Trigonal SnAgAuInBi from first principles

This crystal was modelled from PdAu2InBi (P3m1; itself made from Au3In2 by substitution) by replacing Pd by Sn, then replacing 50% of the Au by Ag in an ordered pattern.

How was it computed?
r2SCAN: meta-GGA DFT (our DFT code), gave the structure
HSE06: hybrid DFT (our DFT code), at the r2SCAN geometry
PBEsol: plane-wave DFT (our DFT code), relaxed for itself

Computing times, on virtual CPUs of a shared AMD EPYC server
Method | k-points | One run
r2SCAN (our DFT code) | 7×7×2 | 87 s on 1 CPU
r2SCAN (VASP) | 7×7×2 | not given
PBEsol (our DFT code) | 7×7×2 | 52 s on 1 CPU
r2SCAN+D3(BJ)-ATM (our DFT code) | 7×7×2 | 61 s on 1 CPU
HSE06 (our DFT code) | 7×7×2 | 2.5 min on 6 CPUs
One run is the wall time to compute the 10-atom cell from scratch, at fixed geometry with those k-points, plus any analysis of its bands, orbitals and charges, which differs between methods.

A machine-learned potential finds that this structure, once disturbed, distorts and gains at least 59 meV per atom. HSE06 tends to make a metal's bands too wide and its moments too large, so a GGA is often nearer to measurement. The density of states is a broadened average over interpolated bands, and can be 20% or more from the value at the Fermi level itself.

Where are the atoms?
data_SnAgAuInBi
_symmetry_space_group_name_H-M 'P3m1'
_symmetry_Int_Tables_number 156
_cell_length_a 4.667
_cell_length_b 4.667
_cell_length_c 15.182
_cell_angle_alpha 90
_cell_angle_beta 90
_cell_angle_gamma 120
loop_
_atom_site_label
_atom_site_fract_x
_atom_site_fract_y
_atom_site_fract_z
Sn1 0.3333 0.6667 0.183
Sn2 0 0 0.4347
In1 0.3333 0.6667 0.6666
In2 0 0 0.7967
Au1 0.3333 0.6667 0.3609
Ag1 0 0 0.1243
Ag2 0 0 0.613
Au2 0.6667 0.3333 0.3865
Bi1 0.6667 0.3333 0.0514
Bi2 0.3333 0.6667 0.8829

What is known of its stability?
At 0 K, the machine-learned potential PET-MAD-S 1.6 finds a vibration that is very soft or unstable. In r2SCAN it is unstable against its elements.

What does the calculation predict?
Method | Formation energy (eV/atom) | Volume per atom (Å³) | Density of states within 0.4 eV of E_F (states/eV per atom)
r2SCAN | 0.092 | 28.63 | 0.37
HSE06 | n/a | n/a | 0.32
PBEsol | 0.098 | 27.68 | 0.42

It has no band gap in r2SCAN. It has none in HSE06 either.